Relaxed structures: GaAl5P3Sb3

A uniaxial stress strained GaAl5P3Sb3 along [010]. Positive strain is tensile. Indices refer to the conventional cell of the ordered crystal (Cm). On the hexagonal axes of the simpler crystal in which Al and Ga aren't told apart, [010] is of the type <11-20>. The atoms and the rest of the lattice relaxed, so that the only stress is the imposed one.

GaAl5P3Sb3 (Cm), -2% uniaxial strain along [010], relaxed in LDA (VASP):
{"group": "Cm", "cell": {"a": 21.28, "b": 4.002, "c": 7.147, "beta": 109.44}, "sites": [["Al", "2a", 0.0017, 0.5, 0.477], ["Al", "2a", 0.1636, 0.5, 0.3504], ["Al", "2a", 0.1692, 0, 0.8125], ["Al", "2a", 0.3309, 0, 0.686], ["Al", "2a", 0.3359, 0.5, 0.1461], ["Ga", "2a", 0.4979, 0.5, 0.014], ["P", "2a", 0.0416, 0.5, 0.2065], ["P", "2a", 0.2087, 0, 0.5414], ["P", "2a", 0.376, 0.5, 0.8762], ["Sb", "2a", 0.0414, 0, 0.7118], ["Sb", "2a", 0.2081, 0.5, 0.0471], ["Sb", "2a", 0.3742, 0, 0.381]]}

GaAl5P3Sb3 (Cm), -1% uniaxial strain along [010], relaxed in LDA (VASP):
{"group": "Cm", "cell": {"a": 21.255, "b": 4.042, "c": 7.125, "beta": 109.54}, "sites": [["Al", "2a", 0.1637, 0, 0.4745], ["Al", "2a", 0.169, 0.5, 0.0244], ["Al", "2a", 0.3305, 0.5, 0.4746], ["Al", "2a", 0.3363, 0, 0.0234], ["Al", "2a", 0.498, 0, 0.4738], ["Ga", "2a", 0.0021, 0, 0.0183], ["P", "2a", 0.1242, 0, 0.1239], ["P", "2a", 0.2914, 0.5, 0.1237], ["P", "2a", 0.4585, 0, 0.1229], ["Sb", "2a", 0.1258, 0.5, 0.6319], ["Sb", "2a", 0.2919, 0, 0.6303], ["Sb", "2a", 0.4586, 0.5, 0.6283]]}

GaAl5P3Sb3 (Cm), +1% uniaxial strain along [010], relaxed in LDA (VASP):
12
Lattice="4.1242 0 0 0 -7.0793 -0.0145 -2.0621 3.4671 -9.9676" pbc="T T T"
Al 0 0.088 -9.923
Sb 2.062 -1.26 -9.156
P 0 2.312 -9.146
Al 0 2.162 -6.703
Al 2.062 -1.078 -6.586
Sb 0 -2.43 -5.833
P 2.062 1.151 -5.818
Al 2.062 0.997 -3.37
Al 0 -2.233 -3.262
Sb 2.062 -3.591 -2.52
P 0 -0.01 -2.485
Ga -0.001 -0.119 -0.042

GaAl5P3Sb3 (Cm), +2% uniaxial strain along [010], relaxed in LDA (VASP):
12
Lattice="4.165 0 0 0.0001 -7.0557 -0.0298 -2.0825 3.4339 -9.9419" pbc="T T T"
Al 0 0.062 -9.9
Sb 2.082 -1.271 -9.144
P 0 2.286 -9.126
Al 0 2.137 -6.686
Al 2.083 -1.093 -6.572
Sb 0 -2.43 -5.83
P 2.083 1.137 -5.808
Al 2.083 0.985 -3.361
Al 0 -2.237 -3.256
Sb 2.083 -3.58 -2.525
P 0 -0.012 -2.484
Ga -0.001 -0.121 -0.042

GaAl5P3Sb3 (Cm), +2% uniaxial strain along [010], other dimensions held, relaxed in LDA (VASP):
12
Lattice="4.165 0 0 0 -7.1029 0.0018 -2.0825 3.5016 -9.9937" pbc="T T T"
Al 0 0.106 -9.939
Sb 2.082 -1.237 -9.172
P 0 2.339 -9.168
Al 0 2.183 -6.717
Al 2.083 -1.071 -6.593
Sb 0 -2.418 -5.842
P 2.083 1.167 -5.833
Al 2.083 1.008 -3.376
Al 0 -2.238 -3.261
Sb 2.083 -3.589 -2.519
P 0 -0.004 -2.492
Ga -0.001 -0.121 -0.04
